Computed properties of YTaS4 (P2/c)

This crystal was derived from YTaO4 (P2/c) by replacing O by S.

How was it computed?
PBEsol: plane-wave DFT (VASP), gave the structure
HSE06@PBE: hybrid DFT (GPAW), at the PBEsol geometry
PET-OMAD-S: machine-learned potential, relaxed for itself

Computing times, on virtual CPUs of a shared Intel Xeon server
Method | k-points | One run
PBEsol (VASP) | 4×4×4 | not given
rSCAN (VASP) | 4×4×4 | not given
HSE06@PBE (GPAW) | 2×2×2 | 2.2 min on 4 CPUs
PET-OMAD-S | n/a | under 1 s on 1 CPU
One run is the wall time to compute the 12-atom cell from scratch, at fixed geometry with those k-points, plus any analysis of its bands, orbitals and charges, which differs between methods.

The formation energy's elemental references include the S8 molecule. The thermal expansion is from quasi-harmonic theory to first order, for the perfect crystal. Against 85 measured crystals, PBEsol's mean coefficient was typically 8% off in insulators and 12% in metals, mostly too low, and one time in ten a quarter off or more. The phonons were computed in supercells, with k-meshes of their own. The learned potential's expansion is only a rough guide: typically 10% off PBEsol's, and at times a third or more.

Where are the atoms?
The crystal is monoclinic (P2/c). Its primitive cell in extended XYZ format, in Å:
12
Lattice="6.1649 0 -0.3956 0 6.5379 0 -1.1283 0 6.3431" pbc="T T T"
S 0.738 0.512 3.879
S 3.735 0.512 5.24
S 4.299 6.025 2.069
S 1.302 6.025 0.707
S 1.06 3.727 3.015
S 4.541 3.727 -0.239
S 3.977 2.811 2.933
S 0.495 2.811 6.186
Y -0.846 4.926 4.757
Y -0.282 1.612 1.586
Ta 2.236 2.129 4.559
Ta 2.8 4.409 1.388

What does the calculation predict?
Method | Band gap (eV) | Formation energy (eV/atom) | Volume per atom (Å³) | Mean linear thermal expansion coefficient at 300 K (10⁻⁶/K)
PBEsol | 0.92 | −1.395 | 21.06 | 7.77
HSE06@PBE | 1.98 | n/a | n/a | n/a
PET-OMAD-S | n/a | n/a | 21.05 | 8.84

In PBEsol the gap is indirect; the valence edge is mainly S p; the conduction edge is mainly Ta d.

What is known of its stability?
At 0 K, PBEsol finds no imaginary vibration at the zone centre.